Relaxed structures: LiAlO2

Films of LiAlO2 with (001) faces were cut to different thicknesses. Each has the bulk's composition, and bare surfaces. The in-plane lattice was held at the bulk's, and all atoms relaxed.

The (001) surface of LiAlO2 (P41212), 11.0 Å film, relaxed in PBEsol (VASP):
28
Lattice="5.1732 0 0 0 5.1732 0 0 0 22.6577" pbc="T T F"
Li 3.328 0.832 6.528
O 1.702 1.648 6.552
O 3.433 4.057 6.699
Al 1.926 3.263 6.918
Li 1.008 0.945 8.132
O 0.898 4.069 8.056
Al 4.333 4.296 8.19
O 4.212 0.878 8.353
O 3.669 3.452 9.588
Al 3.534 1.684 9.746
Li 1.647 3.552 9.8
O 1.772 1.521 9.892
O 4.343 1.099 11.204
Al 0.935 0.935 11.329
Li 4.224 4.224 11.329
O 1.099 4.343 11.454
O 1.521 1.772 12.766
Li 3.552 1.647 12.857
Al 1.684 3.534 12.912
O 3.452 3.669 13.07
O 0.878 4.212 14.305
Li 0.945 1.008 14.526
Al 4.296 4.333 14.467
O 4.069 0.898 14.602
Al 3.263 1.926 15.739
O 4.057 3.433 15.959
O 1.648 1.702 16.106
Li 0.832 3.328 16.13

The (001) surface of LiAlO2 (P41212), 14.1 Å film, relaxed in PBEsol (VASP):
36
Lattice="5.1732 0 0 0 5.1732 0 0 0 25.79" pbc="T T F"
Li 3.271 0.85 6.527
O 1.644 1.665 6.552
O 3.375 4.076 6.695
Al 1.87 3.28 6.917
Li 0.952 0.961 8.132
O 0.841 4.084 8.056
Al 4.276 4.314 8.186
O 4.157 0.895 8.352
O 3.609 3.468 9.581
Al 3.483 1.7 9.748
Li 1.591 3.564 9.798
O 1.721 1.532 9.893
O 4.295 1.119 11.203
Al 0.883 0.942 11.326
Li 4.168 4.244 11.317
O 1.034 4.348 11.46
O 1.479 1.765 12.769
Li 3.521 1.653 12.895
Al 1.646 3.527 12.895
O 3.409 3.694 13.021
O 0.825 4.139 14.33
Li 0.929 1.006 14.473
Al 4.231 4.29 14.464
O 4.054 0.879 14.587
O 3.642 3.452 15.897
Al 3.473 1.69 16.042
Li 1.609 3.583 15.992
O 1.705 1.564 16.209
O 4.278 1.016 17.438
Al 0.86 0.897 17.604
Li 4.213 4.221 17.658
O 1.089 4.332 17.734
Al 1.893 3.303 18.873
O 1.097 1.798 19.095
O 3.509 3.529 19.238
Li 4.323 1.902 19.263
